Relaxed structures: Rh3Te4

In Rh3Te4, a fraction x of the Rh atoms was replaced by Ni. Every composition used one cell of 7 atoms with 3 of these sites, and the atoms and the lattice relaxed.

Ni3Te4 (C2/m), relaxed in PBEsol (VASP):
{"group": "C2/m", "cell": {"a": 12.398, "b": 3.935, "c": 6.667, "beta": 122.52}, "sites": [["Ni", "2a", 0, 0, 0], ["Ni", "4i", 0.2475, 0.5, 0.7366], ["Te", "4i", 0.1226, 0, 0.4653], ["Te", "4i", 0.129, 0.5, 0.9635]]}
